Computed properties of Hf2TiNiSi8 (Pm)

The starting structure is that of TiSi2 (Cmcm), with 1/2 of the Ti replaced by Hf and 1/4 of the Ti replaced by Ni in one ordered arrangement.

PBEsol: plane-wave DFT (VASP), gave the structure
PET-OMat-S: machine-learned potential, relaxed for itself

Computing times, on virtual CPUs of a shared server
Method | k-points | One run
PBEsol (VASP) | 4×8×5 | 4.5 min on 2 CPUs
PET-OMat-S | n/a | under 1 s on 1 CPU
One run is the wall time to compute the 12-atom cell from scratch, at fixed geometry with those k-points, plus any analysis of its bands, orbitals and charges, which differs between methods.

The density of states is a broadened average over interpolated bands, and can be 20% or more from the value at the Fermi level itself. The properties listed below are for a state with no moment on Ni.

The crystal is monoclinic (Pm). Its primitive cell in POSCAR format:
Hf2TiNiSi8
1.0
0 2.218 7.1999
-3.5645 0 0
0 -6.9594 -0.0048
Si Ti Ni Hf
8 1 1 2
Direct
0.8801 0.5 0.1617
0.1097 0 0.2385
0.5143 0.5 0.3834
0.4888 0 0.1349
0.9022 0.5 0.7747
0.1188 0 0.7779
0.4991 0.5 0.8843
0.5173 0 0.6365
0.2304 0.5 0.0487
0.7108 0 0.9744
0.8091 0 0.4499
0.2196 0.5 0.535

Property | Method and value
Formation energy (eV/atom) | PBEsol gives −0.492, PET-OMat-S gives −0.383
Volume per atom (Å³) | PBEsol gives 14.88, PET-OMat-S gives 15.34
Bulk modulus (GPa) | PET-OMat-S gives 110
Density of states within 0.4 eV of E_F (states/eV per atom) | PBEsol gives 0.28

It has no band gap in PBEsol.

At 0 K, PET-OMat-S finds no imaginary vibration in a supercell of 24 atoms.